Crystal record: Zn4HgS4Te (Cm)

Zn4HgS4Te was built from Cd4HgS4Te (Cm; itself made from CdS by substitution) by replacing Cd by Zn.

The geometry is from r2SCAN (VASP, 500 eV cutoff) under symmetry constraints. Single-point runs followed with the hybrid HSE06 (VASP). Values from PBEsol (VASP) and the machine-learned potential MACE-MPA-0 follow a separate relaxation.

Computing times, on virtual CPUs of a shared Intel Xeon server
Method | k-points | One run
r2SCAN (VASP) | 7×7×7 | not given
r2SCAN (GPAW) | 7×7×7 | 31 min on 8 CPUs
PBEsol (VASP) | 7×7×7 | not given
MS1 (VASP) | 7×7×7 | not given
HSE06 (VASP) | 4×4×4 | not given
MACE-MPA-0 | n/a | under 1 s on 1 CPU
One run is the wall time to compute the 10-atom cell from scratch, at fixed geometry with those k-points, plus any analysis of its bands, orbitals and charges, which differs between methods.

Spin-orbit coupling is left out of the properties listed below, though the crystal holds Hg and Te. The formation energy's elemental references include the S8 molecule.

Method | Band gap (eV) | Formation energy (eV/atom) | Volume per atom (Å³) | Harmonic-mean electron mass (m_e)
r2SCAN | 0.65 | −0.720 | 22.22 | 0.141
HSE06 | 1.12 | n/a | n/a | n/a
PBEsol | 0.18 | −0.584 | 21.79 | n/a
MACE-MPA-0 | n/a | −0.591 | 22.84 | n/a

In r2SCAN the gap is indirect; the valence edge is mainly Te p; the conduction edge is mainly Zn s and S s.

At 0 K, MACE-MPA-0 finds no imaginary vibration in a supercell of 80 atoms.

data_Zn4HgS4Te
_symmetry_space_group_name_H-M 'Cm'
_symmetry_Int_Tables_number 8
_cell_length_a 13.233
_cell_length_b 3.96
_cell_length_c 9.81
_cell_angle_alpha 90
_cell_angle_beta 120.16
_cell_angle_gamma 90
loop_
_atom_site_label
_atom_site_fract_x
_atom_site_fract_y
_atom_site_fract_z
S1 0.2083 0 0.5717
S2 0.4102 0 0.353
S3 0.7793 0 0.9431
S4 0.9896 0 0.713
Zn1 0.1922 0 0.8015
Zn2 0.3923 0 0.5822
Zn3 0.6097 0 0.4376
Zn4 0.8224 0 0.2073
Te1 0.6152 0 0.1759
Hg1 0.9808 0 0.9648

Hg has 2 S at 2.53 to 2.57 and 2 Te at 2.77 Å.